Relaxed structures: Cd4ZnSTe4

In Cd4ZnSTe4, a fraction x of the Cd atoms was replaced by Hg. Every composition used one cell of 10 atoms with 4 of these sites, and the atoms and the lattice relaxed.

Cd3HgZnSTe4 (Cm), relaxed in PBEsol:
{"group": "Cm", "cell": {"a": 14.683, "b": 4.443, "c": 10.837, "beta": 119.45}, "sites": [["Cd", "2a", 0.0988, 0.5, 0.3977], ["Cd", "2a", 0.2139, 0, 0.7964], ["Cd", "2a", 0.2986, 0.5, 0.2152], ["Hg", "2a", 0.488, 0.5, 0.9686], ["S", "2a", 0.3987, 0, 0.8355], ["Te", "2a", 0.0926, 0.5, 0.6516], ["Te", "2a", 0.1995, 0, 0.0464], ["Te", "2a", 0.3123, 0.5, 0.4812], ["Te", "2a", 0.4952, 0.5, 0.2332], ["Zn", "2a", 0.4025, 0, 0.6242]]}

Cd2Hg2ZnSTe4 (Cm), relaxed in PBEsol:
{"group": "Cm", "cell": {"a": 14.687, "b": 4.447, "c": 10.848, "beta": 119.45}, "sites": [["Cd", "2a", 0.202, 0, 0.7854], ["Cd", "2a", 0.2859, 0.5, 0.2034], ["Hg", "2a", 0.0126, 0, 0.0313], ["Hg", "2a", 0.4006, 0, 0.602], ["S", "2a", 0.1013, 0.5, 0.1647], ["Te", "2a", 0.0054, 0, 0.7672], ["Te", "2a", 0.1868, 0, 0.5189], ["Te", "2a", 0.3009, 0.5, 0.9538], ["Te", "2a", 0.407, 0, 0.3475], ["Zn", "2a", 0.0975, 0.5, 0.3757]]}

CdHg3ZnSTe4 (Cm), relaxed in r2SCAN:
{"group": "Cm", "cell": {"a": 14.813, "b": 4.488, "c": 10.951, "beta": 119.36}, "sites": [["Cd", "2a", 0.0159, 0, 0.0365], ["Hg", "2a", 0.1999, 0, 0.7819], ["Hg", "2a", 0.2881, 0.5, 0.2012], ["Hg", "2a", 0.4008, 0, 0.6051], ["S", "2a", 0.0997, 0.5, 0.1636], ["Te", "2a", 0.0043, 0, 0.7693], ["Te", "2a", 0.1858, 0, 0.5166], ["Te", "2a", 0.3019, 0.5, 0.9514], ["Te", "2a", 0.407, 0, 0.3499], ["Zn", "2a", 0.0965, 0.5, 0.3746]]}

CdHg3ZnSTe4 (Cm), relaxed in PBEsol:
{"group": "Cm", "cell": {"a": 14.677, "b": 4.448, "c": 10.851, "beta": 119.36}, "sites": [["Cd", "2a", 0.0161, 0, 0.0361], ["Hg", "2a", 0.2, 0, 0.7832], ["Hg", "2a", 0.2876, 0.5, 0.2011], ["Hg", "2a", 0.4005, 0, 0.6043], ["S", "2a", 0.1, 0.5, 0.1629], ["Te", "2a", 0.0041, 0, 0.7688], ["Te", "2a", 0.1859, 0, 0.5174], ["Te", "2a", 0.3023, 0.5, 0.9518], ["Te", "2a", 0.407, 0, 0.3497], ["Zn", "2a", 0.0967, 0.5, 0.3748]]}

Hg4ZnSTe4 (Cm), relaxed in PBEsol:
{"group": "Cm", "cell": {"a": 14.711, "b": 4.456, "c": 10.858, "beta": 119.47}, "sites": [["Hg", "2a", 0.0118, 0, 0.0322], ["Hg", "2a", 0.2009, 0, 0.7827], ["Hg", "2a", 0.2873, 0.5, 0.2044], ["Hg", "2a", 0.4013, 0, 0.6037], ["S", "2a", 0.1008, 0.5, 0.164], ["Te", "2a", 0.0049, 0, 0.7679], ["Te", "2a", 0.187, 0, 0.5175], ["Te", "2a", 0.3002, 0.5, 0.9528], ["Te", "2a", 0.4081, 0, 0.3496], ["Zn", "2a", 0.0977, 0.5, 0.3751]]}
